Crystal record: In2MnCdF6 (Fm-3m)

In2MnCdF6 was derived from In2MnZnF6 (Fm-3m) by replacing Zn by Cd.

The geometry is from r2SCAN (our DFT code, 500 eV cutoff) under symmetry constraints. Values from the hybrid HSE06 (our DFT code) and PBEsol (our DFT code) follow a separate relaxation.

Computing times, on virtual CPUs of a shared AMD EPYC server
Method | k-points | One run
r2SCAN (our DFT code) | 7×7×7 | 75 s on 1 CPU
PBEsol (our DFT code) | 7×7×7 | 47 s on 1 CPU
OFR2 (VASP) | 7×7×7 | not given
r2SCAN (our DFT code, second run) | 7×7×7 | 37 s on 1 CPU
HSE06 (our DFT code) | 7×7×7 | 40 s on 16 CPUs
HSE06 (VASP) | 6×6×6 | not given
PBEsol+DMFT (w2dynamics) | 8×8×8 | not given
One run is the wall time to compute the 10-atom cell from scratch, at fixed geometry with those k-points, plus any analysis of its bands, orbitals and charges, which differs between methods. HSE06 (VASP) takes its exact exchange from every second k-point along each axis. DMFT's k-points and times are for primitive cells, which can have fewer atoms, and one run covers its bands and all the iterations of its loop.

A machine-learned potential finds that this structure, once disturbed, distorts and gains at least 11 meV per atom. The formation energy's elemental references include antiferromagnetic fcc Mn. Bulk In2MnCdF6 was computed with parallel spins. At its relaxed geometry under PBEsol, the lower of two antiparallel starts ends about 25 meV per magnetic atom lower, so the moment, gap and stability given are not the ground state's.

The crystal is cubic (Fm-3m). Its primitive cell in extended XYZ format, in Å:
10
Lattice="-3.052 -4.3162 3.052 3.052 -4.3162 3.052 0 0 6.104" pbc="T T T"
F -1.481 -4.316 4.623
F 1.481 -4.316 7.585
F 1.481 -4.316 4.623
F -1.481 -4.316 7.585
F 0 -2.222 6.104
F 0 -6.41 6.104
Mn 0 -4.316 6.104
Cd 0 0 0
In 0 -2.158 3.052
In 0 -6.474 9.156

Property | r2SCAN | HSE06 | PBEsol
Band gap (eV) | 1.56 | 3.31 | 0.66
Formation energy (eV/atom) | −2.289 | −2.197 | −1.929
Spin moment per atom (μB) | 0.50 | 0.50 | 0.50
Volume per atom (Å³) | 16.08 | 16.50 | 15.86
Harmonic-mean electron mass (m_e) | 0.467 | 0.467 | 0.453
Highest TO phonon at Γ (cm⁻¹) | 472 | 470 | 442

In r2SCAN the valence edge is mainly Mn d and F p; the conduction edge is mainly In p. Dynamical mean-field theory (PBEsol+DMFT in w2dynamics; U = 6.8 eV and J = 0.76 eV on Mn d; a static U of 12 eV on F p) describes the paramagnet at 600 K. Such results depend on U and J, and a gap is typically 0.6 eV off. The paramagnet is an insulator, whose states are 0% Mn d just below the gap and 0% just above. It has a gap of about 3.7 eV and unscreened d moments of up to 4.9 μB.

At 0 K, r2SCAN finds it unstable in this magnetic order.